ZrHf3Al2C2 (P3m1)

This crystal was modelled from ZrTi3Al2C2 (P3m1; itself made from Ti3NbAl2C2 by substitution) by replacing Ti by Hf.

VASP relaxed the cell in r2SCAN, with PBE PAW potentials (C, Al, Zr_sv, Hf_pv), a 520 eV cutoff, Gaussian smearing of 0.1 eV. A copy was also relaxed with PBEsol (GPAW) and the machine-learned potential PET-OMat-S.

Computing times, on virtual CPUs of a shared Intel Xeon server
Method | k-points | One run
r2SCAN (VASP) | 13×13×3 | not given
r2SCAN (GPAW) | 13×13×3 | 3.5 min on 8 CPUs
PBEsol (GPAW) | 13×13×3 | 3.6 min on 2 CPUs
PET-OMat-S | n/a | under 1 s on 1 CPU
One run is the wall time to compute the 8-atom cell from scratch, at fixed geometry with those k-points, plus any analysis of its bands, orbitals and charges, which differs between methods.

The formation energy's elemental references include diamond-cubic C. The density of states is a broadened average over interpolated bands, and can be 20% or more from the value at the Fermi level itself.

Formation energy (eV/atom): r2SCAN gives −0.807, PBEsol gives −0.726, PET-OMat-S gives −0.726
Volume per atom (Å³): r2SCAN gives 16.70, PBEsol gives 16.51, PET-OMat-S gives 16.89
Bulk modulus (GPa): PET-OMat-S gives 132
Density of states at E_F (states/eV per atom): r2SCAN gives 0.29, PBEsol gives 0.31

It has no band gap in r2SCAN, and the states at the Fermi level are mainly Hf d and Zr d.

At 0 K, PET-OMat-S finds no imaginary vibration in a supercell of 32 atoms.

The crystal is trigonal, P3m1 (No. 156), with a = 3.274 Å, c = 14.395 Å. Its sites are C 1c (2/3, 1/3, 0.4966), 1c (2/3, 1/3, 0.0010); Al 1b (1/3, 2/3, 0.2493), 1a (0, 0, 0.7520); Hf 1a (0, 0, 0.4120), 1a (0, 0, 0.0874), 1b (1/3, 2/3, 0.9147); Zr 1b (1/3, 2/3, 0.5870).